Crystal record: Ru3Pt2NiAl2 (P4/mmm)

This crystal was modelled from Ru3Ir2NiAl2 (P4/mmm; itself made from RuAl by substitution) by replacing Ir by Pt.

How was it computed?
Structure relaxed by PBEsol in the program VASP. Also run on that structure: the hybrid HSE06 (VASP). Relaxed separately: the machine-learned potential PET-OMat-S.

Computing times, on virtual CPUs of a shared Intel Xeon server
Method | k-points | One run
PBEsol (VASP) | 14×14×3 | not given
r2SCAN (Quantum ESPRESSO) | 14×14×3 | 7 min on 12 CPUs
HSE06 (VASP) | 14×14×4 | not given
PET-OMat-S | n/a | under 1 s on 1 CPU
PBEsol+DMFT (w2dynamics) | 12×12×2 | not given
One run is the wall time to compute the 8-atom cell from scratch, at fixed geometry with those k-points, plus any analysis of its bands, orbitals and charges, which differs between methods. HSE06 (VASP) takes its exact exchange from every second k-point along each axis. DMFT's k-points and times are for primitive cells, which can have fewer atoms, and one run covers its bands and all the iterations of its loop.

The properties listed below are for a state with no moment on Ni. HSE06 tends to make a metal's bands too wide and its moments too large, so a GGA is often nearer to measurement. The density of states is a broadened average over interpolated bands, and can be 20% or more from the value at the Fermi level itself.

Where are the atoms?
Tetragonal, P4/mmm (No. 123), with a = 2.755 Å, c = 14.047 Å
Al 2g (0, 0, 0.3901)
Ni 1d (1/2, 1/2, 1/2)
Ru 1c (1/2, 1/2, 0), 2h (1/2, 1/2, 0.2704)
Pt 2g (0, 0, 0.1349)

What does the calculation predict?
Property | Method and value
Formation energy (eV/atom) | PBEsol gives −0.246, PET-OMat-S gives −0.239
Volume per atom (Å³) | PBEsol gives 13.33, PET-OMat-S gives 13.76
Bulk modulus (GPa) | PET-OMat-S gives 218
Density of states at E_F (states/eV per atom) | PBEsol gives 0.93, HSE06 gives 0.63

It has no band gap in PBEsol, and the states at the Fermi level are mainly Ru d and Pt d. It has none in HSE06 either. Dynamical mean-field theory (PBEsol+DMFT in w2dynamics; U = 8.5 eV and J = 0.93 eV on Ni d; U = 4.7 eV and J = 0.62 eV on Ru d) describes the paramagnet at 600 K. Such results depend on U and J. The paramagnet is a Fermi liquid. It has a mass enhancement of 1.2 and no large unscreened d moment.

What is known of its stability?
At 0 K, PET-OMat-S finds no imaginary vibration in a supercell of 32 atoms.